Crystal record: Pd7PtB4 (Cm)

Pd7PtB4 was modelled from Pd2B (Pnnm) by replacing 12.5% of the Pd by Pt in an ordered pattern.

How was it computed?
We optimised the atoms and lattice with plane-wave r2SCAN, keeping the symmetry. For comparison we relaxed it with PBEsol and the machine-learned potential MACE-MPA-0.

Computing times, on virtual CPUs of a shared AMD EPYC server
Method | k-points | One run
r2SCAN | 7×7×7 | 4.2 min on 1 CPU
PBEsol | 7×7×7 | 2.5 min on 1 CPU
MACE-MPA-0 | n/a | under 1 s on 1 CPU
One run is the wall time to compute the 12-atom cell from scratch, at fixed geometry with those k-points, plus any analysis of its bands, orbitals and charges, which differs between methods.

The density of states is a broadened average over interpolated bands, and can be 20% or more from the value at the Fermi level itself.

Where are the atoms?
data_Pd7PtB4
_symmetry_space_group_name_H-M 'Cm'
_symmetry_Int_Tables_number 8
_cell_length_a 9.34
_cell_length_b 6.315
_cell_length_c 6.949
_cell_angle_alpha 90
_cell_angle_beta 131.71
_cell_angle_gamma 90
loop_
_atom_site_label
_atom_site_fract_x
_atom_site_fract_y
_atom_site_fract_z
B1 0 0 0.9933
B2 0.4998 0 0.0032
B3 0.4991 0.2516 0.5017
Pt1 0.9574 0 0.6553
Pd1 0.4546 0 0.6585
Pd2 0.0423 0 0.3354
Pd3 0.5468 0 0.3488
Pd4 0.2994 0.2495 0.8439
Pd5 0.201 0.2511 0.1572

What does the calculation predict?
Property | r2SCAN | PBEsol | MACE-MPA-0
Formation energy (eV/atom) | −0.297 | −0.299 | −0.278
Volume per atom (Å³) | 12.75 | 12.47 | 13.14
Bulk modulus (GPa) | n/a | 205 | 189
Density of states within 0.4 eV of E_F (states/eV per atom) | 0.26 | 0.27 | n/a
Shear modulus (GPa) | n/a | 49 | 49
Debye temperature from elasticity (K) | n/a | 307 | 311

It has no band gap in r2SCAN.

What is known of its stability?
At 0 K, r2SCAN finds no imaginary vibration at the zone centre. Its r2SCAN energy of mixing from Pd2B and Pt2B in the Pnnm structure is −13 meV/atom.